Relaxed structures: HfS2

A uniaxial stress strained HfS2 along [11-20]. Positive strain is tensile. The atoms and the rest of the lattice relaxed, so that the only stress is the imposed one.

HfS2 (P-3m1), -1.5% uniaxial strain along [11-20], relaxed in r2SCAN+D3(BJ) (VASP):
{"group": "C2/m", "cell": {"a": 6.287, "b": 3.566, "c": 5.879, "beta": 90.31}, "sites": [["Hf", "2a", 0, 0, 0], ["S", "4i", 0.1667, 0.5, 0.7545]]}

HfS2 (P-3m1), -1.5% uniaxial strain along [11-20], relaxed in rev-vdW-DF2 (VASP):
{"group": "C2/m", "cell": {"a": 6.276, "b": 3.559, "c": 5.84, "beta": 90.24}, "sites": [["Hf", "2a", 0, 0, 0], ["S", "4i", 0.1671, 0.5, 0.7494]]}

HfS2 (P-3m1), -1.5% uniaxial strain along [11-20], relaxed in BEEF-vdW (VASP):
{"group": "C2/m", "cell": {"a": 6.341, "b": 3.597, "c": 6.296, "beta": 90.24}, "sites": [["Hf", "2a", 0, 0, 0], ["S", "4i", 0.1669, 0.5, 0.7691]]}

HfS2 (P-3m1), -3% uniaxial strain along [11-20], relaxed in r2SCAN+D3(BJ) (VASP):
{"group": "C2/m", "cell": {"a": 6.304, "b": 3.511, "c": 5.893, "beta": 90.56}, "sites": [["Hf", "2a", 0, 0, 0], ["S", "4i", 0.167, 0.5, 0.7534]]}

HfS2 (P-3m1), -3% uniaxial strain along [11-20], relaxed in rev-vdW-DF2 (VASP):
{"group": "C2/m", "cell": {"a": 6.292, "b": 3.505, "c": 5.853, "beta": 90.56}, "sites": [["Hf", "2a", 0, 0, 0], ["S", "4i", 0.1672, 0.5, 0.7482]]}

HfS2 (P-3m1), -3% uniaxial strain along [11-20], relaxed in BEEF-vdW (VASP):
{"group": "C2/m", "cell": {"a": 6.358, "b": 3.542, "c": 6.313, "beta": 90.59}, "sites": [["Hf", "2a", 0, 0, 0], ["S", "4i", 0.1668, 0.5, 0.7681]]}

HfS2 (P-3m1), -4.5% uniaxial strain along [11-20], relaxed in r2SCAN+D3(BJ) (VASP):
{"group": "C2/m", "cell": {"a": 6.32, "b": 3.457, "c": 5.906, "beta": 90.82}, "sites": [["Hf", "2a", 0, 0, 0], ["S", "4i", 0.1673, 0.5, 0.7523]]}

HfS2 (P-3m1), -4.5% uniaxial strain along [11-20], relaxed in rev-vdW-DF2 (VASP):
{"group": "C2/m", "cell": {"a": 6.308, "b": 3.451, "c": 5.866, "beta": 90.82}, "sites": [["Hf", "2a", 0, 0, 0], ["S", "4i", 0.1676, 0.5, 0.747]]}

HfS2 (P-3m1), -4.5% uniaxial strain along [11-20], relaxed in BEEF-vdW (VASP):
{"group": "C2/m", "cell": {"a": 6.374, "b": 3.487, "c": 6.33, "beta": 90.86}, "sites": [["Hf", "2a", 0, 0, 0], ["S", "4i", 0.1671, 0.5, 0.7671]]}

HfS2 (P-3m1), -4.5% uniaxial strain along [11-20], other dimensions held, relaxed in r2SCAN+D3(BJ) (VASP):
{"group": "C2/m", "cell": {"a": 6.27, "b": 3.457, "c": 5.864, "beta": 90.0}, "sites": [["Hf", "2a", 0, 0, 0], ["S", "4i", 0.17, 0.5, 0.7497]]}

HfS2 (P-3m1), -4.5% uniaxial strain along [11-20], other dimensions held, relaxed in rev-vdW-DF2 (VASP):
{"group": "C2/m", "cell": {"a": 6.258, "b": 3.451, "c": 5.825, "beta": 90.0}, "sites": [["Hf", "2a", 0, 0, 0], ["S", "4i", 0.1703, 0.5, 0.7445]]}

HfS2 (P-3m1), -4.5% uniaxial strain along [11-20], other dimensions held, relaxed in BEEF-vdW (VASP):
{"group": "C2/m", "cell": {"a": 6.324, "b": 3.487, "c": 6.277, "beta": 90.0}, "sites": [["Hf", "2a", 0, 0, 0], ["S", "4i", 0.17, 0.5, 0.7644]]}
